Relaxed structures: SiC

The amount of Al in SiC was varied, by putting it in place of one Si atom (site 3 of 8) in cells of 48 and 16 atoms. In each cell the atoms and the lattice relaxed.

Al substituting for Si (site 3 of 8) in SiC (R3m), 4.17% Al, relaxed in PBEsol (VASP):
48
Lattice="0.0006 5.3483 0 -0.0003 -2.6742 4.6315 20.196 -1.7805 0" pbc="T T T"
C 9.495 0.007 0.009
Si 15.139 0.002 0
C 17.029 0.001 0
Si 5.042 1.784 0
C 6.948 1.785 0
Si 10.11 1.784 0
C 12.006 1.784 0
Si 17.656 1.784 0
C 19.544 1.784 0.001
Si 2.515 3.561 0.007
C 4.378 3.526 0.07
Si 5.041 -0.89 1.544
C 6.947 -0.89 1.544
Si 10.11 -0.89 1.544
C 12.005 -0.89 1.544
Si 17.655 -0.89 1.543
C 19.543 -0.891 1.542
Si 2.514 0.887 1.536
C 4.378 0.852 1.474
Si 12.622 0.894 1.545
C 14.516 0.893 1.544
Si 20.177 0.892 1.546
C 1.87 2.67 1.55
Si 7.586 2.675 1.546
C 9.495 2.681 1.535
Si 15.139 2.676 1.544
C 17.03 2.676 1.544
Si 2.514 -1.775 3.088
Si 12.621 -1.783 3.088
C 14.515 -1.782 3.088
Si 20.177 -1.778 3.088
C 4.378 -1.701 3.088
C 1.87 0.006 3.088
Si 7.585 0.005 3.088
C 9.495 -0.008 3.088
Si 15.139 0.001 3.088
C 17.031 0.001 3.088
Al 5.058 1.783 3.088
C 7.042 1.785 3.088
Si 10.094 1.784 3.088
C 11.996 1.784 3.088
Si 17.655 1.785 3.088
C 19.543 1.786 3.088
C 1.87 -2.678 4.626
Si 7.585 -2.674 4.629
Si 12.622 0.894 4.63
C 14.516 0.893 4.631
Si 20.177 0.892 4.629

Al substituting for Si (site 3 of 8) in SiC (R3m), 12.5% Al, relaxed in PBEsol (VASP):
16
Lattice="0 -2.6715 -1.5424 0 2.6715 -1.5424 20.5018 0.8905 1.5424" pbc="T T T"
Al 5.201 -0.891 -1.542
C 7.19 -0.891 -1.542
Si 2.456 0.891 -1.542
C 4.3 0.891 -1.542
Si 12.855 0.891 -1.542
C 14.745 0.891 -1.542
Si 20.413 0.891 -1.542
C 1.801 0 0
Si 7.798 0 0
C 9.709 0 0
Si 15.374 0 0
C 17.262 0 0
Si 10.332 1.781 0
C 12.226 1.781 0
Si 17.891 1.781 0
C 19.777 1.781 0
